Relaxed structures: Zr2AgAl

In Zr2AgAl, one Al atom in 8 was replaced by Zn or Tl. All runs used one cell of 32 atoms, in which the atoms and the lattice relaxed.

Zn substituting for Al in Zr2AgAl (P4/mmm), 1 in 8, relaxed in r2SCAN:
{"group": "I4/mmm", "cell": {"a": 8.656, "c": 16.505}, "sites": [["Ag", "4d", 0, 0.5, 0.25], ["Ag", "4e", 0, 0, 0.2494], ["Ag", "8f", 0.25, 0.25, 0.25], ["Al", "2b", 0, 0, 0.5], ["Al", "4c", 0, 0.5, 0], ["Al", "8h", 0.2488, 0.2488, 0.5], ["Zn", "2a", 0, 0, 0], ["Zr", "16n", 0, 0.2488, 0.1211], ["Zr", "16n", 0, 0.2504, 0.3775]]}

Zn substituting for Al in Zr2AgAl (P4/mmm), 1 in 8, relaxed in PBEsol:
{"group": "I4/mmm", "cell": {"a": 8.554, "c": 16.403}, "sites": [["Ag", "4d", 0, 0.5, 0.25], ["Ag", "4e", 0, 0, 0.2496], ["Ag", "8f", 0.25, 0.25, 0.25], ["Al", "2b", 0, 0, 0.5], ["Al", "4c", 0, 0.5, 0], ["Al", "8h", 0.2492, 0.2492, 0.5], ["Zn", "2a", 0, 0, 0], ["Zr", "16n", 0, 0.2487, 0.1218], ["Zr", "16n", 0, 0.2505, 0.377]]}

Tl substituting for Al in Zr2AgAl (P4/mmm), 1 in 8, relaxed in r2SCAN:
{"group": "I4/mmm", "cell": {"a": 8.687, "c": 16.618}, "sites": [["Ag", "4d", 0, 0.5, 0.25], ["Ag", "4e", 0, 0, 0.2493], ["Ag", "8f", 0.25, 0.25, 0.25], ["Al", "2b", 0, 0, 0.5], ["Al", "4c", 0, 0.5, 0], ["Al", "8h", 0.247, 0.247, 0.5], ["Tl", "2a", 0, 0, 0], ["Zr", "16n", 0, 0.2481, 0.3784], ["Zr", "16n", 0, 0.2546, 0.1247]]}

Tl substituting for Al in Zr2AgAl (P4/mmm), 1 in 8, relaxed in PBEsol:
{"group": "I4/mmm", "cell": {"a": 8.588, "c": 16.501}, "sites": [["Ag", "4d", 0, 0.5, 0.25], ["Ag", "4e", 0, 0, 0.2491], ["Ag", "8f", 0.25, 0.25, 0.25], ["Al", "2b", 0, 0, 0.5], ["Al", "4c", 0, 0.5, 0], ["Al", "8h", 0.2471, 0.2471, 0.5], ["Tl", "2a", 0, 0, 0], ["Zr", "16n", 0, 0.2484, 0.3776], ["Zr", "16n", 0, 0.2543, 0.1253]]}
